Crystal record: Nb6C2ON3 (Cm)

Nb6C2ON3 was modelled from Ta3CN2 (Amm2; itself made from TaN by substitution) by replacing Ta by Nb, then replacing 25% of the N by O in an ordered pattern.

Method
Structure relaxed by r2SCAN in our DFT code. Also run on that structure: RPA@r2SCAN (VASP). Relaxed separately: PBEsol (our DFT code).

Computing times, on virtual CPUs of a shared AMD EPYC server
Method | k-points | One run
r2SCAN (our DFT code) | 7×7×7 | 2.1 min on 1 CPU
PBEsol (our DFT code) | 7×7×7 | 82 s on 1 CPU
r2SCAN (our DFT code, second run) | 7×7×7 | 1.8 min on 1 CPU
HSE06 (our DFT code) | 7×7×7 | 83 s on 8 CPUs
RPA@r2SCAN (VASP) | n/a | not given
PBEsol+DMFT (w2dynamics) | 8×8×8 | not given
One run is the wall time to compute the 12-atom cell from scratch, at fixed geometry with those k-points, plus any analysis of its bands, orbitals and charges, which differs between methods. The RPA's time for a cell covers about twenty starts of its program, on the primitive cell and several k-meshes, which count as one run. DMFT's k-points and times are for primitive cells, which can have fewer atoms, and one run covers its bands and all the iterations of its loop.

The formation energy's elemental references include diamond-cubic C. The RPA's numerical error is about 5 meV per atom in a crystal with a clear gap and 15 in one without, or at times three times that, so it doesn't resolve smaller differences. The density of states is a broadened average over interpolated bands, and can be 20% or more from the value at the Fermi level itself.

Structure
The crystal is monoclinic (Cm). Its primitive cell in fractional coordinates:
a, b, c = 5.208, 5.853, 6.038 Å; α, β, γ = 118.99°, 115.28°, 90°
C 0.3905 0.0008 0.0017
C 0.3945 0.4998 0.9996
O 0.6131 0.3052 0.6104
N 0.6117 0.8049 0.6097
N 0.0027 0.6944 0.3889
N 0.0036 0.1965 0.3929
Nb 0.9912 0.0003 0.0006
Nb 0.9982 0.5016 0.0032
Nb 0.3309 0.5884 0.6683
Nb 0.3309 0.0799 0.6683
Nb 0.6664 0.91 0.3281
Nb 0.6664 0.4181 0.3281

Stability
At 0 K, r2SCAN finds no imaginary vibration at the zone centre. Its r2SCAN energy of mixing from Nb3CN2 and Nb3CO2 in the Amm2 structure is −53 meV/atom. In RPA@r2SCAN (VASP), at the r2SCAN geometry, this crystal's energy of mixing from Nb3CN2 and Nb3CO2 in the Amm2 structure is −52.2 meV/atom.

Properties
Formation energy (eV/atom): r2SCAN gives −1.190, PBEsol gives −1.134, RPA@r2SCAN gives −1.074
Volume per atom (Å³): r2SCAN gives 11.71, PBEsol gives 11.48
Bulk modulus (GPa): PBEsol gives 287
Density of states within 0.4 eV of E_F (states/eV per atom): r2SCAN gives 0.14, PBEsol gives 0.15

It has no band gap in r2SCAN, and the states at the Fermi level are mainly Nb d. It has none in HSE06 either. Dynamical mean-field theory (PBEsol+DMFT in w2dynamics; U = 3.1 eV and J = 0.48 eV on Nb d; a static U of 6 eV on N p and 8 eV on O p) describes the paramagnet at 600 K. Such results depend on U and J, and some true Mott insulators stay metals. The paramagnet is a Fermi liquid. It has a mass enhancement of 1.1 and no large unscreened d moment.